Relaxed structures: PtPdGeSi

The amount of Bi in PtPdGeSi was varied, by putting it in place of one Si atom in cells of 32 and 16 atoms. In each cell the atoms and the lattice relaxed.

Bi substituting for Si in PtPdGeSi (Pmn21), 12.5% Bi, relaxed in PBEsol (VASP):
32
Lattice="0 5.729 6.1211 0 -5.7578 6.1483 7.2181 -5.7434 0.0136" pbc="T T T"
Si 3.58 -3.277 0.521
Pd 1.804 -1.509 1.167
Pt 5.219 -4.282 2.009
Ge 0 -0.261 2.458
Ge 3.568 -0.382 2.651
Si 1.789 -2.489 3.547
Si 5.383 -2.505 3.624
Pd 0 1.501 4.24
Pd 3.531 -4.237 4.293
Pt 0 -1.365 4.718
Pt 0 4.193 4.939
Pt 3.637 -7.272 4.988
Pt 3.581 -1.529 4.974
Ge 1.819 -5.477 5.608
Ge 5.387 -5.382 5.633
Ge 5.399 0.266 5.594
Ge 1.831 0.362 5.619
Si 0 2.455 6.639
Si 3.638 -3.291 6.655
Bi 0 -3.233 6.663
Pd 5.414 -1.523 7.302
Pd 5.255 -7.187 7.39
Pd 1.963 -1.443 7.376
Pt 5.434 -4.25 8.009
Pt 1.784 1.494 7.996
Pt 1.999 -4.296 8.144
Ge 0 -0.437 8.647
Ge 3.65 -0.396 8.785
Si 5.429 -2.503 9.682
Si 1.835 -2.519 9.758
Pd 0 1.4 10.265
Pd 3.687 -4.252 10.428

Bi substituting for Si in PtPdGeSi (Pmn21), 25% Bi, relaxed in PBEsol (VASP):
16
Lattice="-3.6331 5.7425 -0.0105 -3.6331 -5.7425 0.0105 3.6331 -0.0111 6.2961" pbc="T T T"
Si -3.633 2.485 0.471
Bi -3.633 -3.144 0.555
Pd -1.539 -1.456 1.309
Pd -2.094 4.287 1.299
Pt -1.573 -4.317 2.017
Pt -2.06 1.426 2.006
Ge -3.633 -0.527 2.625
Ge 0 -0.059 2.614
Si -1.772 -2.544 3.669
Si -1.861 3.198 3.659
Pd -3.633 1.371 4.343
Pd 0 1.552 4.433
Pt 0 -1.326 4.786
Pt 0 4.191 5.024
Ge -1.817 0.258 5.773
Ge 1.817 0.258 5.773
